MgCdZn3S5 (R3m)

This crystal was built from MgCdZn3O5 (R3m; itself made from ZnO by substitution) by replacing O by S.

Structure relaxed by PBE in the program Quantum ESPRESSO. Also run on that structure: r2SCAN (VASP). Relaxed separately: the machine-learned potential MACE-MPA-0+D3(BJ).

Computing times, on virtual CPUs of a shared server
Method | k-points | One run
PBE (Quantum ESPRESSO) | 8×8×8 | 6.1 min on 16 CPUs
r2SCAN (VASP) | 8×8×8 | not given
MACE-MPA-0+D3(BJ) | n/a | under 1 s on 1 CPU
One run is the wall time to compute the 10-atom cell from scratch, at fixed geometry with those k-points, plus any analysis of its bands, orbitals and charges, which differs between methods.

The formation energy's elemental references include the S8 molecule.

{"space_group": "R3m (No. 160, hexagonal axes)", "abc_angstrom": [3.949, 3.949, 48.694], "angles": [90, 90, 120], "sites": [["S", "3a", 0, 0, 0.6529], ["S", "3a", 0, 0, 0.2457], ["S", "3a", 0, 0, 0.8489], ["S", "3a", 0, 0, 0.4516], ["S", "3a", 0, 0, 0.05], ["Mg", "3a", 0, 0, 0.4009], ["Zn", "3a", 0, 0, 0.0016], ["Zn", "3a", 0, 0, 0.1974], ["Zn", "3a", 0, 0, 0.8005], ["Cd", "3a", 0, 0, 0.6004]]}

Property | PBE | MACE-MPA-0+D3(BJ) | r2SCAN
Band gap (eV) | 1.59 | n/a | 2.08
Formation energy (eV/atom) | −0.895 | −0.937 | n/a
Volume per atom (Å³) | 21.92 | 21.13 | n/a
Bulk modulus (GPa) | n/a | 69 | n/a

In PBE the gap is direct; the valence edge is mainly S p; the conduction edge is mainly Zn s and S s.

At 0 K, MACE-MPA-0+D3(BJ) finds no imaginary vibration in a supercell of 40 atoms.